Relaxed structures: V6MnCo

Hydrostatic pressure was applied to V6MnCo. The atoms and the lattice relaxed at each pressure.

V6MnCo (Cmmm), relaxed in HISS:
{"group": "Cmmm", "cell": {"a": 5.754, "b": 17.25, "c": 5.752}, "sites": [["Co", "2d", 0, 0, 0.5], ["Co", "4i", 0, 0.1662, 0], ["Mn", "2b", 0, 0.5, 0], ["Mn", "4j", 0, 0.3326, 0.5], ["V", "2a", 0, 0, 0], ["V", "2c", 0, 0.5, 0.5], ["V", "4i", 0, 0.3311, 0], ["V", "4j", 0, 0.1647, 0.5], ["V", "8m", 0.25, 0.25, 0.2567], ["V", "16r", 0.2457, 0.4167, 0.2485]]}

V6MnCo (Cmmm), relaxed in HSE06:
{"group": "Cmmm", "cell": {"a": 5.774, "b": 17.314, "c": 5.775}, "sites": [["Co", "2c", 0, 0.5, 0.5], ["Co", "4i", 0, 0.3337, 0], ["Mn", "2a", 0, 0, 0], ["Mn", "4j", 0, 0.1673, 0.5], ["V", "2b", 0, 0.5, 0], ["V", "2d", 0, 0, 0.5], ["V", "4i", 0, 0.1686, 0], ["V", "4j", 0, 0.335, 0.5], ["V", "8m", 0.25, 0.25, 0.2564], ["V", "16r", 0.2459, 0.0833, 0.2485]]}

V6MnCo (Cmmm), at 2.5 GPa, relaxed in r2SCAN:
{"group": "Cmmm", "cell": {"a": 5.785, "b": 17.349, "c": 5.785}, "sites": [["Co", "2c", 0, 0.5, 0.5], ["Co", "4i", 0, 0.3336, 0], ["Mn", "2a", 0, 0, 0], ["Mn", "4j", 0, 0.1671, 0.5], ["V", "2b", 0, 0.5, 0], ["V", "2d", 0, 0, 0.5], ["V", "4i", 0, 0.1682, 0], ["V", "4j", 0, 0.3347, 0.5], ["V", "8m", 0.25, 0.25, 0.255], ["V", "16r", 0.2466, 0.0833, 0.2489]]}

V6MnCo (Cmmm), at 2.5 GPa, relaxed in PBEsol:
{"group": "Cmmm", "cell": {"a": 5.748, "b": 17.246, "c": 5.75}, "sites": [["Co", "2d", 0, 0, 0.5], ["Co", "4i", 0, 0.1664, 0], ["Mn", "2b", 0, 0.5, 0], ["Mn", "4j", 0, 0.3329, 0.5], ["V", "2a", 0, 0, 0], ["V", "2c", 0, 0.5, 0.5], ["V", "4i", 0, 0.3318, 0], ["V", "4j", 0, 0.1653, 0.5], ["V", "8m", 0.25, 0.25, 0.2548], ["V", "16r", 0.2466, 0.4167, 0.249]]}

V6MnCo (Cmmm), at 2.5 GPa, relaxed in r2SCAN+rVV10:
{"group": "Cmmm", "cell": {"a": 5.769, "b": 17.307, "c": 5.771}, "sites": [["Co", "2c", 0, 0.5, 0.5], ["Co", "4i", 0, 0.3336, 0], ["Mn", "2a", 0, 0, 0], ["Mn", "4j", 0, 0.167, 0.5], ["V", "2b", 0, 0.5, 0], ["V", "2d", 0, 0, 0.5], ["V", "4i", 0, 0.1683, 0], ["V", "4j", 0, 0.3347, 0.5], ["V", "8m", 0.25, 0.25, 0.2548], ["V", "16r", 0.2467, 0.0833, 0.2489]]}

V6MnCo (Cmmm), at 2.5 GPa, relaxed in HISS:
{"group": "Cmmm", "cell": {"a": 5.733, "b": 17.194, "c": 5.733}, "sites": [["Co", "2d", 0, 0, 0.5], ["Co", "4i", 0, 0.1662, 0], ["Mn", "2b", 0, 0.5, 0], ["Mn", "4j", 0, 0.3326, 0.5], ["V", "2a", 0, 0, 0], ["V", "2c", 0, 0.5, 0.5], ["V", "4i", 0, 0.331, 0], ["V", "4j", 0, 0.1647, 0.5], ["V", "8m", 0.25, 0.25, 0.2564], ["V", "16r", 0.2459, 0.4167, 0.2485]]}

V6MnCo (Cmmm), at 2.5 GPa, relaxed in HSE06:
{"group": "Cmmm", "cell": {"a": 5.753, "b": 17.256, "c": 5.755}, "sites": [["Co", "2c", 0, 0.5, 0.5], ["Co", "4i", 0, 0.3337, 0], ["Mn", "2a", 0, 0, 0], ["Mn", "4j", 0, 0.1673, 0.5], ["V", "2b", 0, 0.5, 0], ["V", "2d", 0, 0, 0.5], ["V", "4i", 0, 0.1686, 0], ["V", "4j", 0, 0.335, 0.5], ["V", "8m", 0.25, 0.25, 0.2562], ["V", "16r", 0.246, 0.0833, 0.2486]]}

V6MnCo (Cmmm), at 5 GPa, relaxed in r2SCAN:
{"group": "Cmmm", "cell": {"a": 5.764, "b": 17.289, "c": 5.765}, "sites": [["Co", "2c", 0, 0.5, 0.5], ["Co", "4i", 0, 0.3336, 0], ["Mn", "2a", 0, 0, 0], ["Mn", "4j", 0, 0.1671, 0.5], ["V", "2b", 0, 0.5, 0], ["V", "2d", 0, 0, 0.5], ["V", "4i", 0, 0.1683, 0], ["V", "4j", 0, 0.3348, 0.5], ["V", "8m", 0.25, 0.25, 0.2549], ["V", "16r", 0.2466, 0.0833, 0.2489]]}

V6MnCo (Cmmm), at 5 GPa, relaxed in PBEsol:
{"group": "Cmmm", "cell": {"a": 5.728, "b": 17.188, "c": 5.73}, "sites": [["Co", "2c", 0, 0.5, 0.5], ["Co", "4i", 0, 0.3336, 0], ["Mn", "2a", 0, 0, 0], ["Mn", "4j", 0, 0.1671, 0.5], ["V", "2b", 0, 0.5, 0], ["V", "2d", 0, 0, 0.5], ["V", "4i", 0, 0.1683, 0], ["V", "4j", 0, 0.3348, 0.5], ["V", "8m", 0.25, 0.25, 0.2547], ["V", "16r", 0.2467, 0.0833, 0.249]]}

V6MnCo (Cmmm), at 5 GPa, relaxed in r2SCAN+rVV10:
{"group": "Cmmm", "cell": {"a": 5.749, "b": 17.248, "c": 5.752}, "sites": [["Co", "2c", 0, 0.5, 0.5], ["Co", "4i", 0, 0.3336, 0], ["Mn", "2a", 0, 0, 0], ["Mn", "4j", 0, 0.1671, 0.5], ["V", "2b", 0, 0.5, 0], ["V", "2d", 0, 0, 0.5], ["V", "4i", 0, 0.1683, 0], ["V", "4j", 0, 0.3348, 0.5], ["V", "8m", 0.25, 0.25, 0.2547], ["V", "16r", 0.2467, 0.0833, 0.2489]]}

V6MnCo (Cmmm), at 5 GPa, relaxed in HISS:
{"group": "Cmmm", "cell": {"a": 5.715, "b": 17.138, "c": 5.715}, "sites": [["Co", "2d", 0, 0, 0.5], ["Co", "4i", 0, 0.1662, 0], ["Mn", "2b", 0, 0.5, 0], ["Mn", "4j", 0, 0.3326, 0.5], ["V", "2a", 0, 0, 0], ["V", "2c", 0, 0.5, 0.5], ["V", "4i", 0, 0.331, 0], ["V", "4j", 0, 0.1646, 0.5], ["V", "8m", 0.25, 0.25, 0.2563], ["V", "16r", 0.2459, 0.4167, 0.2486]]}

V6MnCo (Cmmm), at 5 GPa, relaxed in HSE06:
{"group": "Cmmm", "cell": {"a": 5.734, "b": 17.199, "c": 5.736}, "sites": [["Co", "2c", 0, 0.5, 0.5], ["Co", "4i", 0, 0.3337, 0], ["Mn", "2a", 0, 0, 0], ["Mn", "4j", 0, 0.1673, 0.5], ["V", "2b", 0, 0.5, 0], ["V", "2d", 0, 0, 0.5], ["V", "4i", 0, 0.1687, 0], ["V", "4j", 0, 0.335, 0.5], ["V", "8m", 0.25, 0.25, 0.256], ["V", "16r", 0.2461, 0.0833, 0.2486]]}

V6MnCo (Cmmm), at 7.5 GPa, relaxed in r2SCAN:
{"group": "Cmmm", "cell": {"a": 5.745, "b": 17.231, "c": 5.746}, "sites": [["Co", "2c", 0, 0.5, 0.5], ["Co", "4i", 0, 0.3336, 0], ["Mn", "2a", 0, 0, 0], ["Mn", "4j", 0, 0.1671, 0.5], ["V", "2b", 0, 0.5, 0], ["V", "2d", 0, 0, 0.5], ["V", "4i", 0, 0.1683, 0], ["V", "4j", 0, 0.3348, 0.5], ["V", "8m", 0.25, 0.25, 0.2548], ["V", "16r", 0.2467, 0.0833, 0.2489]]}

V6MnCo (Cmmm), at 7.5 GPa, relaxed in PBEsol:
{"group": "Cmmm", "cell": {"a": 5.709, "b": 17.132, "c": 5.711}, "sites": [["Co", "2c", 0, 0.5, 0.5], ["Co", "4i", 0, 0.3336, 0], ["Mn", "2a", 0, 0, 0], ["Mn", "4j", 0, 0.1671, 0.5], ["V", "2b", 0, 0.5, 0], ["V", "2d", 0, 0, 0.5], ["V", "4i", 0, 0.1683, 0], ["V", "4j", 0, 0.3348, 0.5], ["V", "8m", 0.25, 0.25, 0.2546], ["V", "16r", 0.2468, 0.0833, 0.249]]}

V6MnCo (Cmmm), at 7.5 GPa, relaxed in r2SCAN+rVV10:
{"group": "Cmmm", "cell": {"a": 5.73, "b": 17.192, "c": 5.732}, "sites": [["Co", "2c", 0, 0.5, 0.5], ["Co", "4i", 0, 0.3336, 0], ["Mn", "2a", 0, 0, 0], ["Mn", "4j", 0, 0.1671, 0.5], ["V", "2b", 0, 0.5, 0], ["V", "2d", 0, 0, 0.5], ["V", "4i", 0, 0.1683, 0], ["V", "4j", 0, 0.3348, 0.5], ["V", "8m", 0.25, 0.25, 0.2547], ["V", "16r", 0.2468, 0.0833, 0.2489]]}

V6MnCo (Cmmm), at 7.5 GPa, relaxed in HISS:
{"group": "Cmmm", "cell": {"a": 5.698, "b": 17.086, "c": 5.697}, "sites": [["Co", "2d", 0, 0, 0.5], ["Co", "4i", 0, 0.1662, 0], ["Mn", "2b", 0, 0.5, 0], ["Mn", "4j", 0, 0.3326, 0.5], ["V", "2a", 0, 0, 0], ["V", "2c", 0, 0.5, 0.5], ["V", "4i", 0, 0.331, 0], ["V", "4j", 0, 0.1646, 0.5], ["V", "8m", 0.25, 0.25, 0.2562], ["V", "16r", 0.246, 0.4167, 0.2486]]}

V6MnCo (Cmmm), at 7.5 GPa, relaxed in HSE06:
{"group": "Cmmm", "cell": {"a": 5.716, "b": 17.145, "c": 5.717}, "sites": [["Co", "2c", 0, 0.5, 0.5], ["Co", "4i", 0, 0.3337, 0], ["Mn", "2a", 0, 0, 0], ["Mn", "4j", 0, 0.1673, 0.5], ["V", "2b", 0, 0.5, 0], ["V", "2d", 0, 0, 0.5], ["V", "4i", 0, 0.1687, 0], ["V", "4j", 0, 0.3351, 0.5], ["V", "8m", 0.25, 0.25, 0.2559], ["V", "16r", 0.2461, 0.0833, 0.2487]]}

V6MnCo (Cmmm), at 10 GPa, relaxed in r2SCAN:
{"group": "Cmmm", "cell": {"a": 5.726, "b": 17.176, "c": 5.727}, "sites": [["Co", "2d", 0, 0, 0.5], ["Co", "4i", 0, 0.1664, 0], ["Mn", "2b", 0, 0.5, 0], ["Mn", "4j", 0, 0.3329, 0.5], ["V", "2a", 0, 0, 0], ["V", "2c", 0, 0.5, 0.5], ["V", "4i", 0, 0.3316, 0], ["V", "4j", 0, 0.1652, 0.5], ["V", "8m", 0.25, 0.25, 0.2547], ["V", "16r", 0.2468, 0.4167, 0.249]]}

V6MnCo (Cmmm), at 10 GPa, relaxed in PBEsol:
{"group": "Cmmm", "cell": {"a": 5.691, "b": 17.078, "c": 5.693}, "sites": [["Co", "2c", 0, 0.5, 0.5], ["Co", "4i", 0, 0.3336, 0], ["Mn", "2a", 0, 0, 0], ["Mn", "4j", 0, 0.1671, 0.5], ["V", "2b", 0, 0.5, 0], ["V", "2d", 0, 0, 0.5], ["V", "4i", 0, 0.1683, 0], ["V", "4j", 0, 0.3348, 0.5], ["V", "8m", 0.25, 0.25, 0.2546], ["V", "16r", 0.2468, 0.0833, 0.249]]}

V6MnCo (Cmmm), at 10 GPa, relaxed in r2SCAN+rVV10:
{"group": "Cmmm", "cell": {"a": 5.711, "b": 17.139, "c": 5.714}, "sites": [["Co", "2c", 0, 0.5, 0.5], ["Co", "4i", 0, 0.3336, 0], ["Mn", "2a", 0, 0, 0], ["Mn", "4j", 0, 0.1671, 0.5], ["V", "2b", 0, 0.5, 0], ["V", "2d", 0, 0, 0.5], ["V", "4i", 0, 0.1684, 0], ["V", "4j", 0, 0.3348, 0.5], ["V", "8m", 0.25, 0.25, 0.2546], ["V", "16r", 0.2468, 0.0833, 0.249]]}

V6MnCo (Cmmm), at 10 GPa, relaxed in HISS:
{"group": "Cmmm", "cell": {"a": 5.681, "b": 17.035, "c": 5.68}, "sites": [["Co", "2d", 0, 0, 0.5], ["Co", "4i", 0, 0.1662, 0], ["Mn", "2b", 0, 0.5, 0], ["Mn", "4j", 0, 0.3326, 0.5], ["V", "2a", 0, 0, 0], ["V", "2c", 0, 0.5, 0.5], ["V", "4i", 0, 0.3309, 0], ["V", "4j", 0, 0.1645, 0.5], ["V", "8m", 0.25, 0.25, 0.256], ["V", "16r", 0.2461, 0.4167, 0.2486]]}

V6MnCo (Cmmm), at 10 GPa, relaxed in HSE06:
{"group": "Cmmm", "cell": {"a": 5.698, "b": 17.093, "c": 5.699}, "sites": [["Co", "2c", 0, 0.5, 0.5], ["Co", "4i", 0, 0.3337, 0], ["Mn", "2a", 0, 0, 0], ["Mn", "4j", 0, 0.1673, 0.5], ["V", "2b", 0, 0.5, 0], ["V", "2d", 0, 0, 0.5], ["V", "4i", 0, 0.1687, 0], ["V", "4j", 0, 0.3351, 0.5], ["V", "8m", 0.25, 0.25, 0.2558], ["V", "16r", 0.2462, 0.0833, 0.2487]]}
